Relaxed structures: Rb4KH5

Biaxial strain was applied to Rb4KH5 in the (0001) plane. Positive strain is tensile. Indices refer to the conventional cell of the ordered crystal (R-3m). On the cubic axes of the simpler crystal in which K and Rb aren't told apart, (0001) is of the type {111}. The atoms and the rest of the lattice relaxed, so that the only stress is the imposed one.

Rb4KH5 (R-3m), relaxed in BEEF-vdW (VASP):
{"group": "R-3m", "cell": {"a": 4.276, "c": 52.426}, "sites": [["H", "3b", 0, 0, 0.5], ["H", "6c", 0, 0, 0.0988], ["H", "6c", 0, 0, 0.3025], ["K", "3a", 0, 0, 0], ["Rb", "6c", 0, 0, 0.2006], ["Rb", "6c", 0, 0, 0.3982]]}

Rb4KH5 (R-3m), relaxed in LDA (SIESTA):
{"group": "R-3m", "cell": {"a": 4.058, "c": 49.773}, "sites": [["H", "3b", 0, 0, 0.5], ["H", "6c", 0, 0, 0.0987], ["H", "6c", 0, 0, 0.3027], ["K", "3a", 0, 0, 0], ["Rb", "6c", 0, 0, 0.2006], ["Rb", "6c", 0, 0, 0.3981]]}

Rb4KH5 (R-3m), -1% biaxial strain in the (0001) plane, relaxed in r2SCAN (our DFT code):
{"group": "R-3m", "cell": {"a": 4.152, "c": 51.811}, "sites": [["H", "3b", 0, 0, 0.5], ["H", "6c", 0, 0, 0.0988], ["H", "6c", 0, 0, 0.3026], ["K", "3a", 0, 0, 0], ["Rb", "6c", 0, 0, 0.2006], ["Rb", "6c", 0, 0, 0.3982]]}

Rb4KH5 (R-3m), -1% biaxial strain in the (0001) plane, relaxed in PBEsol (our DFT code):
{"group": "R-3m", "cell": {"a": 4.103, "c": 51.134}, "sites": [["H", "3b", 0, 0, 0.5], ["H", "6c", 0, 0, 0.0989], ["H", "6c", 0, 0, 0.3024], ["K", "3a", 0, 0, 0], ["Rb", "6c", 0, 0, 0.2006], ["Rb", "6c", 0, 0, 0.3983]]}

Rb4KH5 (R-3m), -1% biaxial strain in the (0001) plane, relaxed in BEEF-vdW (VASP):
{"group": "R-3m", "cell": {"a": 4.233, "c": 52.702}, "sites": [["H", "3b", 0, 0, 0.5], ["H", "6c", 0, 0, 0.0988], ["H", "6c", 0, 0, 0.3025], ["K", "3a", 0, 0, 0], ["Rb", "6c", 0, 0, 0.2006], ["Rb", "6c", 0, 0, 0.3982]]}

Rb4KH5 (R-3m), -1% biaxial strain in the (0001) plane, relaxed in LDA (SIESTA):
{"group": "R-3m", "cell": {"a": 4.018, "c": 50.124}, "sites": [["H", "3b", 0, 0, 0.5], ["H", "6c", 0, 0, 0.0987], ["H", "6c", 0, 0, 0.3027], ["K", "3a", 0, 0, 0], ["Rb", "6c", 0, 0, 0.2006], ["Rb", "6c", 0, 0, 0.3981]]}

Rb4KH5 (R-3m), -2% biaxial strain in the (0001) plane, relaxed in r2SCAN (our DFT code):
{"group": "R-3m", "cell": {"a": 4.111, "c": 52.132}, "sites": [["H", "3b", 0, 0, 0.5], ["H", "6c", 0, 0, 0.0988], ["H", "6c", 0, 0, 0.3026], ["K", "3a", 0, 0, 0], ["Rb", "6c", 0, 0, 0.2006], ["Rb", "6c", 0, 0, 0.3982]]}

Rb4KH5 (R-3m), -2% biaxial strain in the (0001) plane, relaxed in PBEsol (our DFT code):
{"group": "R-3m", "cell": {"a": 4.061, "c": 51.44}, "sites": [["H", "3b", 0, 0, 0.5], ["H", "6c", 0, 0, 0.0989], ["H", "6c", 0, 0, 0.3024], ["K", "3a", 0, 0, 0], ["Rb", "6c", 0, 0, 0.2006], ["Rb", "6c", 0, 0, 0.3983]]}

Rb4KH5 (R-3m), -2% biaxial strain in the (0001) plane, relaxed in BEEF-vdW (VASP):
{"group": "R-3m", "cell": {"a": 4.19, "c": 52.969}, "sites": [["H", "3b", 0, 0, 0.5], ["H", "6c", 0, 0, 0.0988], ["H", "6c", 0, 0, 0.3025], ["K", "3a", 0, 0, 0], ["Rb", "6c", 0, 0, 0.2006], ["Rb", "6c", 0, 0, 0.3982]]}

Rb4KH5 (R-3m), -2% biaxial strain in the (0001) plane, relaxed in LDA (SIESTA):
{"group": "R-3m", "cell": {"a": 3.977, "c": 50.475}, "sites": [["H", "3b", 0, 0, 0.5], ["H", "6c", 0, 0, 0.0988], ["H", "6c", 0, 0, 0.3027], ["K", "3a", 0, 0, 0], ["Rb", "6c", 0, 0, 0.2006], ["Rb", "6c", 0, 0, 0.3982]]}

Rb4KH5 (R-3m), -3% biaxial strain in the (0001) plane, relaxed in r2SCAN (our DFT code):
{"group": "R-3m", "cell": {"a": 4.069, "c": 52.445}, "sites": [["H", "3b", 0, 0, 0.5], ["H", "6c", 0, 0, 0.0988], ["H", "6c", 0, 0, 0.3026], ["K", "3a", 0, 0, 0], ["Rb", "6c", 0, 0, 0.2006], ["Rb", "6c", 0, 0, 0.3982]]}

Rb4KH5 (R-3m), -3% biaxial strain in the (0001) plane, relaxed in PBEsol (our DFT code):
{"group": "R-3m", "cell": {"a": 4.02, "c": 51.74}, "sites": [["H", "3b", 0, 0, 0.5], ["H", "6c", 0, 0, 0.0989], ["H", "6c", 0, 0, 0.3024], ["K", "3a", 0, 0, 0], ["Rb", "6c", 0, 0, 0.2006], ["Rb", "6c", 0, 0, 0.3983]]}

Rb4KH5 (R-3m), -3% biaxial strain in the (0001) plane, relaxed in BEEF-vdW (VASP):
{"group": "R-3m", "cell": {"a": 4.147, "c": 53.23}, "sites": [["H", "3b", 0, 0, 0.5], ["H", "6c", 0, 0, 0.0988], ["H", "6c", 0, 0, 0.3025], ["K", "3a", 0, 0, 0], ["Rb", "6c", 0, 0, 0.2006], ["Rb", "6c", 0, 0, 0.3982]]}

Rb4KH5 (R-3m), -3% biaxial strain in the (0001) plane, relaxed in LDA (SIESTA):
{"group": "R-3m", "cell": {"a": 3.936, "c": 50.835}, "sites": [["H", "3b", 0, 0, 0.5], ["H", "6c", 0, 0, 0.0988], ["H", "6c", 0, 0, 0.3026], ["K", "3a", 0, 0, 0], ["Rb", "6c", 0, 0, 0.2006], ["Rb", "6c", 0, 0, 0.3982]]}

Rb4KH5 (R-3m), -3% biaxial strain in the (0001) plane, other dimensions held, relaxed in r2SCAN (our DFT code):
{"group": "R-3m", "cell": {"a": 4.069, "c": 51.484}, "sites": [["H", "3b", 0, 0, 0.5], ["H", "6c", 0, 0, 0.0987], ["H", "6c", 0, 0, 0.3027], ["K", "3a", 0, 0, 0], ["Rb", "6c", 0, 0, 0.2006], ["Rb", "6c", 0, 0, 0.3981]]}

Rb4KH5 (R-3m), -3% biaxial strain in the (0001) plane, other dimensions held, relaxed in PBEsol (our DFT code):
{"group": "R-3m", "cell": {"a": 4.02, "c": 50.82}, "sites": [["H", "3b", 0, 0, 0.5], ["H", "6c", 0, 0, 0.0988], ["H", "6c", 0, 0, 0.3025], ["K", "3a", 0, 0, 0], ["Rb", "6c", 0, 0, 0.2006], ["Rb", "6c", 0, 0, 0.3983]]}

Rb4KH5 (R-3m), -3% biaxial strain in the (0001) plane, other dimensions held, relaxed in BEEF-vdW (VASP):
{"group": "R-3m", "cell": {"a": 4.147, "c": 52.426}, "sites": [["H", "3b", 0, 0, 0.5], ["H", "6c", 0, 0, 0.0988], ["H", "6c", 0, 0, 0.3025], ["K", "3a", 0, 0, 0], ["Rb", "6c", 0, 0, 0.2006], ["Rb", "6c", 0, 0, 0.3982]]}

Rb4KH5 (R-3m), -3% biaxial strain in the (0001) plane, other dimensions held, relaxed in LDA (SIESTA):
{"group": "R-3m", "cell": {"a": 3.936, "c": 49.773}, "sites": [["H", "3b", 0, 0, 0.5], ["H", "6c", 0, 0, 0.0987], ["H", "6c", 0, 0, 0.3028], ["K", "3a", 0, 0, 0], ["Rb", "6c", 0, 0, 0.2007], ["Rb", "6c", 0, 0, 0.3981]]}
